Ga6N5As (P3m1)

This crystal was modelled from In6P5As (P3m1; itself made from InP by substitution) by replacing In by Ga, then replacing P by N.

Method
VASP relaxed the cell in PBEsol, with PBE PAW potentials (N, Ga_d, As), a 520 eV cutoff, Gaussian smearing of 0.1 eV. A copy was also relaxed with the machine-learned potential MACE-MPA-0.

Computing times, on virtual CPUs of a shared server
Method | k-points | One run
PBEsol (VASP) | 11×11×2 | 4.7 min on 1 CPU
MACE-MPA-0 | n/a | under 1 s on 1 CPU
One run is the wall time to compute the 12-atom cell from scratch, at fixed geometry with those k-points, plus any analysis of its bands, orbitals and charges, which differs between methods.

The density of states is a broadened average over interpolated bands, and can be 20% or more from the value at the Fermi level itself.

Structure
The crystal is trigonal (P3m1). Its primitive cell in POSCAR format:
Ga6N5As
1.0
3.2612 0 0
-1.6306 -2.8243 0
0 0 -16.7365
N As Ga
5 1 6
Direct
0 0 0.8626
0.6667 0.3333 0.7087
0.3333 0.6667 0.5548
0 0 0.4004
0.3333 0.6667 0.0163
0.6667 0.3333 0.2158
0 0 0.9788
0.6667 0.3333 0.8253
0.3333 0.6667 0.672
0 0 0.5187
0.6667 0.3333 0.3651
0.3333 0.6667 0.1316

Properties
Formation energy (eV/atom): PBEsol gives −0.387, MACE-MPA-0 gives −0.355
Volume per atom (Å³): PBEsol gives 12.85, MACE-MPA-0 gives 13.15
Bulk modulus (GPa): MACE-MPA-0 gives 112
Density of states within 0.4 eV of E_F (states/eV per atom): PBEsol gives 0.12

It has no band gap in PBEsol. The tight-binding model GFN1-xTB disagrees on the volume per atom, giving 14.65 Å³.

Stability
At 0 K, MACE-MPA-0 finds no imaginary vibration in a supercell of 48 atoms.